Relaxed structures: Hf2Nb2CN2

Films of Hf2Nb2CN2 with (010) faces were cut to different thicknesses. Each has the bulk's composition, and bare surfaces. Indices refer to the conventional cell of the ordered crystal (Imm2). On the tetragonal axes of the simpler crystal in which Nb and Hf aren't told apart, (010) is of the type {100}. The in-plane lattice was held at the bulk's, and all atoms relaxed.

The (010) surface of Hf2Nb2CN2 (Imm2), 4.5 Å film, relaxed in r2SCAN:
14
Lattice="8.9588 0 0 0 4.4793 0 0 0 15.2297" pbc="T T F"
C 2.237 0 6.248
N 6.745 0 6.481
Hf 8.928 0 6.524
Hf 2.371 2.24 6.526
N 4.485 2.24 6.494
Nb 4.457 0 6.677
Nb 6.612 2.24 6.709
Nb 2.133 0 8.521
Nb 8.937 2.24 8.553
N 0.005 0 8.735
Hf 6.85 0 8.704
N 2.265 2.24 8.748
Hf 4.449 2.24 8.706
C 6.716 2.24 8.981

The (010) surface of Hf2Nb2CN2 (Imm2), 4.5 Å film, relaxed in PBEsol:
14
Lattice="8.9122 0 0 0 4.4412 0 0 0 15.2297" pbc="T T F"
C 2.223 0 6.279
N 6.702 0 6.472
Hf 8.883 0 6.519
Hf 2.363 2.221 6.541
N 4.469 2.221 6.487
Nb 4.46 0 6.657
Nb 6.548 2.221 6.71
Nb 2.092 0 8.519
Nb 0.004 2.221 8.572
N 0.013 0 8.743
Hf 6.819 0 8.689
Hf 4.427 2.221 8.71
N 2.246 2.221 8.757
C 6.679 2.221 8.95

The (010) surface of Hf2Nb2CN2 (Imm2), 6.7 Å film, relaxed in r2SCAN:
21
Lattice="8.9588 0 0 0 4.4793 0 0 0 17.4594" pbc="T T F"
C 2.208 0 6.332
N 6.773 0 6.437
N 4.453 2.24 6.405
Nb 4.442 0 6.639
Hf 8.957 0 6.612
Hf 2.368 2.24 6.572
Nb 6.543 2.24 6.681
N 0.004 0 8.73
Nb 2.294 0 8.73
Hf 6.722 0 8.73
Nb 0.053 2.24 8.73
N 2.264 2.24 8.73
Hf 4.467 2.24 8.73
C 6.774 2.24 8.73
Nb 4.442 0 10.82
Hf 8.957 0 10.847
Nb 6.543 2.24 10.778
Hf 2.368 2.24 10.887
N 6.773 0 11.023
C 2.208 0 11.128
N 4.453 2.24 11.054

The (010) surface of Hf2Nb2CN2 (Imm2), 6.7 Å film, relaxed in PBEsol:
21
Lattice="8.9122 0 0 0 4.4412 0 0 0 17.4594" pbc="T T F"
C 2.211 0 6.352
N 6.723 0 6.43
N 4.44 2.221 6.422
Nb 4.441 0 6.621
Hf 8.91 0 6.611
Hf 2.359 2.221 6.591
Nb 6.512 2.221 6.684
Nb 2.217 0 8.73
Hf 6.703 0 8.73
N 8.911 0 8.73
Nb 0.044 2.221 8.73
N 2.254 2.221 8.73
Hf 4.442 2.221 8.73
C 6.73 2.221 8.73
Nb 4.441 0 10.838
Hf 8.91 0 10.849
Nb 6.512 2.221 10.775
Hf 2.359 2.221 10.868
N 6.723 0 11.029
N 4.44 2.221 11.038
C 2.211 0 11.107

The (010) surface of Hf2Nb2CN2 (Imm2), 8.9 Å film, relaxed in r2SCAN:
28
Lattice="8.9588 0 0 0 4.4793 0 0 0 19.6891" pbc="T T F"
C 2.226 0 6.297
N 6.729 0 6.43
Hf 8.943 0 6.538
N 4.464 2.24 6.458
Nb 4.462 0 6.625
Hf 2.375 2.24 6.567
Nb 6.551 2.24 6.69
Nb 2.177 0 8.747
N 8.922 0 8.672
Nb 0.038 2.24 8.663
N 2.296 2.24 8.704
Hf 6.76 0 8.768
Hf 4.483 2.24 8.777
C 6.765 2.24 8.757
Hf 0.003 0 10.912
C 2.286 0 10.932
Hf 2.281 2.24 10.922
Nb 6.657 2.24 10.942
Nb 4.517 0 11.026
N 6.775 0 10.985
N 4.443 2.24 11.017
Nb 2.072 0 12.999
Hf 6.855 0 13.122
Nb 8.942 2.24 13.064
N 8.943 0 13.231
Hf 4.464 2.24 13.151
N 2.249 2.24 13.259
C 6.706 2.24 13.392

The (010) surface of Hf2Nb2CN2 (Imm2), 8.9 Å film, relaxed in PBEsol:
28
Lattice="8.9122 0 0 0 4.4412 0 0 0 19.6891" pbc="T T F"
C 2.219 0 6.328
N 6.689 0 6.433
N 4.446 2.221 6.48
Nb 4.452 0 6.626
Hf 8.897 0 6.552
Hf 2.363 2.221 6.588
Nb 6.516 2.221 6.7
N 8.886 0 8.683
Nb 0.032 2.221 8.667
N 2.273 2.221 8.713
Nb 2.148 0 8.751
Hf 6.737 0 8.771
Hf 4.458 2.221 8.779
C 6.725 2.221 8.761
Hf 0.002 0 10.91
C 2.269 0 10.929
Hf 2.281 2.221 10.918
Nb 6.604 2.221 10.938
Nb 4.488 0 11.022
N 6.729 0 10.976
N 4.43 2.221 11.006
Nb 2.06 0 12.989
Hf 6.82 0 13.101
Hf 4.441 2.221 13.137
Nb 8.909 2.221 13.063
N 8.902 0 13.21
N 2.233 2.221 13.256
C 6.675 2.221 13.361

The (010) surface of Hf2Nb2CN2 (Imm2), 11.1 Å film, relaxed in r2SCAN:
35
Lattice="8.9588 0 0 0 4.4793 0 0 0 21.9188" pbc="T T F"
C 2.213 0 6.325
N 6.737 0 6.435
N 4.458 2.24 6.425
Nb 4.452 0 6.622
Hf 8.937 0 6.572
Hf 2.368 2.24 6.568
Nb 6.546 2.24 6.676
N 8.936 0 8.705
Nb 0.025 2.24 8.687
N 2.278 2.24 8.711
Hf 4.472 2.24 8.746
C 6.766 2.24 8.737
Nb 2.203 0 8.754
Hf 6.757 0 8.78
Hf 0.038 0 10.959
C 2.285 0 10.959
Nb 4.496 0 10.959
N 6.806 0 10.959
Hf 2.305 2.24 10.959
N 4.43 2.24 10.959
Nb 6.605 2.24 10.959
Hf 6.757 0 13.138
Nb 2.203 0 13.165
N 8.936 0 13.214
Nb 0.025 2.24 13.232
N 2.278 2.24 13.208
Hf 4.472 2.24 13.173
C 6.766 2.24 13.181
Nb 6.546 2.24 15.242
Nb 4.452 0 15.297
Hf 8.937 0 15.347
Hf 2.368 2.24 15.35
N 6.737 0 15.484
N 4.458 2.24 15.494
C 2.213 0 15.594

The (010) surface of Hf2Nb2CN2 (Imm2), 11.1 Å film, relaxed in PBEsol:
35
Lattice="8.9122 0 0 0 4.4412 0 0 0 21.9188" pbc="T T F"
C 2.209 0 6.363
N 6.696 0 6.443
N 4.441 2.221 6.452
Nb 4.444 0 6.624
Hf 8.893 0 6.588
Hf 2.356 2.221 6.598
Nb 6.511 2.221 6.692
N 8.897 0 8.721
Nb 0.022 2.221 8.705
N 2.261 2.221 8.726
C 6.726 2.221 8.749
Nb 2.16 0 8.769
Hf 6.736 0 8.786
Hf 4.45 2.221 8.756
Hf 0.028 0 10.959
C 2.274 0 10.959
Nb 4.474 0 10.959
N 6.75 0 10.959
Hf 2.303 2.221 10.959
N 4.42 2.221 10.959
Nb 6.565 2.221 10.959
Nb 2.16 0 13.15
Hf 6.736 0 13.133
N 8.897 0 13.197
Nb 0.022 2.221 13.214
N 2.261 2.221 13.193
Hf 4.45 2.221 13.163
C 6.726 2.221 13.17
Nb 6.511 2.221 15.227
Nb 4.444 0 15.295
Hf 8.893 0 15.331
Hf 2.356 2.221 15.32
N 6.696 0 15.475
N 4.441 2.221 15.466
C 2.209 0 15.556
